Computed properties of RbBiTe2 (P63/mmc)

This crystal was derived from RbYTe2 (P63/mmc) by replacing Y by Bi.

We optimised the atoms and lattice with plane-wave PBEsol in our DFT code, keeping the symmetry. We then ran the hybrid HSEsol (VASP) on the result. For comparison we relaxed it with the machine-learned potential MACE-MPA-0 and r2SCAN (our DFT code).

Computing times, on virtual CPUs of a shared Intel Xeon (Granite Rapids) server
Method | k-points | One run
PBEsol (our DFT code) | 9×9×2 | 2 min on 1 CPU
r2SCAN (our DFT code) | 9×9×2 | 52 s on 1 CPU
HSEsol (VASP) | 5×5×1 | not given
MACE-MPA-0 | n/a | under 1 s on 1 CPU
One run is the wall time to compute the 8-atom cell from scratch, at fixed geometry with those k-points, plus any analysis of its bands, orbitals and charges, which differs between methods.

Spin-orbit coupling is left out of the properties listed below, though the crystal holds Bi and Te. In PBEsol, the valence edge lies off the points of symmetry and was only roughly located, which at times puts the hole mass 10% or more off.

The crystal is hexagonal (P63/mmc). Its primitive cell in fractional coordinates:
a, b, c = 4.527, 4.527, 17.001 Å; α, β, γ = 90°, 90°, 120°
Rb 0.3333 0.6667 0.25
Rb 0.6667 0.3333 0.75
Bi 0 0 0
Bi 0 0 0.5
Te 0.3333 0.6667 0.6023
Te 0.6667 0.3333 0.1023
Te 0.6667 0.3333 0.3977
Te 0.3333 0.6667 0.8977

Rb has 6 Te at 3.62 Å; Bi has 6 Te at 3.14 Å.

Property | Method and value
Band gap (eV) | PBEsol gives 1.00, HSEsol gives 1.48, r2SCAN gives 1.33
Formation energy (eV/atom) | PBEsol gives −0.597, MACE-MPA-0 gives −0.651, r2SCAN gives −0.728
Volume per atom (Å³) | PBEsol gives 37.73, MACE-MPA-0 gives 40.00, r2SCAN gives 39.20
Bulk modulus (GPa) | PBEsol gives 27, MACE-MPA-0 gives 21
Harmonic-mean electron mass (m_e) | PBEsol gives 0.142, r2SCAN gives 0.174
Harmonic-mean hole mass (m_e) | PBEsol gives 1.17, r2SCAN gives 1.51
Shear modulus (GPa) | PBEsol gives 15, MACE-MPA-0 gives 12

In PBEsol the gap is indirect; the valence edge is mainly Te p; the conduction edge is mainly Bi p and Te s.

At 0 K, PBEsol finds no imaginary vibration at the zone centre.